TaCoIr (Pmm2)

This crystal was built from TaIr2 (Cmmm) by making a 1 + 1 superlattice of Ir and Co (100) planes, then rearranging the Co and Ir atoms into a pattern of space group Pmm2.

Method
r2SCAN: meta-GGA DFT (VASP), gave the structure
PBEsol: plane-wave DFT (VASP), relaxed for itself

Computing times, on virtual CPUs of a shared AMD EPYC server
Method | k-points | One run
r2SCAN (VASP) | 9×9×3 | not given
r2SCAN (GPAW) | 9×9×3 | 8.9 min on 8 CPUs
PBEsol (VASP) | 9×9×3 | not given
mTASK (VASP) | 9×9×3 | not given
PBEsol+DMFT (w2dynamics) | 10×10×4 | not given
One run is the wall time to compute the 12-atom cell from scratch, at fixed geometry with those k-points, plus any analysis of its bands, orbitals and charges, which differs between methods. DMFT's k-points and times are for primitive cells, which can have fewer atoms, and one run covers its bands and all the iterations of its loop.

The properties listed below are for a state with no moment on Co. The density of states is a broadened average over interpolated bands, and can be 20% or more from the value at the Fermi level itself.

Properties
Property | Method and value
Formation energy (eV/atom) | r2SCAN gives −0.387, PBEsol gives −0.443
Volume per atom (Å³) | r2SCAN gives 14.00, PBEsol gives 13.80
Density of states within 0.4 eV of E_F (states/eV per atom) | r2SCAN gives 0.56, PBEsol gives 0.61

It has no band gap in r2SCAN, and the states at the Fermi level are mainly Co d and Ir d. Dynamical mean-field theory (PBEsol+DMFT in w2dynamics; U = 7.3 eV and J = 0.88 eV on Co d) describes the paramagnet at 600 K. Such results depend on U and J. The paramagnet is a Fermi liquid. It has a mass enhancement of 1.3 and no large unscreened d moment.

Stability
At 0 K, the machine-learned potential MACE-MPA-0 finds no imaginary vibration in a supercell of 48 atoms. In r2SCAN another ordering, of space group Cmmm, lies 47 meV/atom lower.

Structure
The crystal is orthorhombic (Pmm2). Its primitive cell in JSON:
{"lattice_angstrom": [[-3.7377, 0.0, 0.0], [0.0, 0.0, -3.8242], [0.0, -11.7571, 0.0]], "species": ["Ta", "Ta", "Ta", "Ta", "Co", "Co", "Co", "Co", "Ir", "Ir", "Ir", "Ir"], "fractional": [[0.0, 0.0, 0.6631], [0.0, 0.5, 0.1541], [0.0, 0.0, 0.3535], [0.0, 0.5, 0.8444], [0.0, 0.0, 0.9969], [0.5, 0.0, 0.5084], [0.5, 0.0, 0.8351], [0.5, 0.5, 0.6718], [0.0, 0.5, 0.5127], [0.5, 0.5, 0.9962], [0.5, 0.5, 0.3427], [0.5, 0.0, 0.1656]]}